NiCN2 (R-3m)

NiCN2 was modelled from MnCN2 (R-3m) by replacing Mn by Ni.

Structure relaxed by r2SCAN in our DFT code. Relaxed separately: the hybrid HSE06 (our DFT code) and PBEsol (our DFT code).

Computing times, on virtual CPUs of a shared AMD EPYC server
Method | k-points | One run
r2SCAN (our DFT code) | 12×12×12 | 1.9 min on 1 CPU
PBEsol (our DFT code) | 12×12×12 | 68 s on 1 CPU
r2SCAN+rVV10 (our DFT code) | 12×12×12 | 73 s on 1 CPU
LMBJ (VASP) | 12×12×12 | not given
revPBE0 (our DFT code) | 5×5×5 | 40 s on 2 CPUs
HSE06 (our DFT code) | 11×11×11 | 96 s on 16 CPUs
HSE06 (VASP) | 5×5×5 | not given
PBEsol+DMFT (w2dynamics) | 20×20×20 | not given
One run is the wall time to compute the 8-atom cell from scratch, at fixed geometry with those k-points, plus any analysis of its bands, orbitals and charges, which differs between methods. Semilocal runs correct the energies, forces and stresses of revPBE0 (our DFT code) and HSE06 (VASP) for a coarse k-mesh, and a single run's time leaves them out. DMFT's k-points and times are for primitive cells, which can have fewer atoms, and one run covers its bands and all the iterations of its loop.

The formation energy's elemental references include diamond-cubic C. Bulk NiCN2 was computed with one antiparallel order, which can lower its symmetry. At its relaxed geometry under PBEsol, the parallel order ends about 155 meV per magnetic atom higher, and no other order was tried. That test may not hold for r2SCAN, which finds much larger moments.

data_NiCN2
_symmetry_space_group_name_H-M 'R-3m'
_symmetry_Int_Tables_number 166
_cell_length_a 3.133
_cell_length_b 3.133
_cell_length_c 13.872
_cell_angle_alpha 90
_cell_angle_beta 90
_cell_angle_gamma 120
loop_
_atom_site_label
_atom_site_fract_x
_atom_site_fract_y
_atom_site_fract_z
C1 0 0 0.5
N1 0 0 0.4116
Ni1 0 0 0

At 0 K, r2SCAN finds no imaginary vibration at the zone centre.

Band gap (eV): r2SCAN gives 1.49, HSE06 gives 3.13, PBEsol gives 0.14
Formation energy (eV/atom): r2SCAN gives 0.017, HSE06 gives −0.085, PBEsol gives 0.237
Volume per atom (Å³): r2SCAN gives 9.82, HSE06 gives 10.05, PBEsol gives 9.34
Harmonic-mean electron mass (m_e): r2SCAN gives 1.005, HSE06 gives 0.946

In r2SCAN the gap is indirect; the valence edge is mainly N p and Ni d; the conduction edge is mainly Ni d. revPBE0 typically makes a semiconductor's gap 0.6 eV too wide. The hybrid revPBE0 in our DFT code disagrees on the band gap, giving 3.94 eV. Dynamical mean-field theory (PBEsol+DMFT in w2dynamics; U = 8.9 eV and J = 0.93 eV on Ni d; a static U of 6 eV on N p) describes the paramagnet at 600 K. Such results depend on U and J, and a gap is typically 0.6 eV off. The paramagnet is an insulator, whose states are 47% Ni d just below the gap and 68% just above. It has a gap of about 2.8 eV and unscreened d moments of up to 1.8 μB.

A sample of this composition has been made, with a cell that fits P63/mmc (Krott et al., 2007).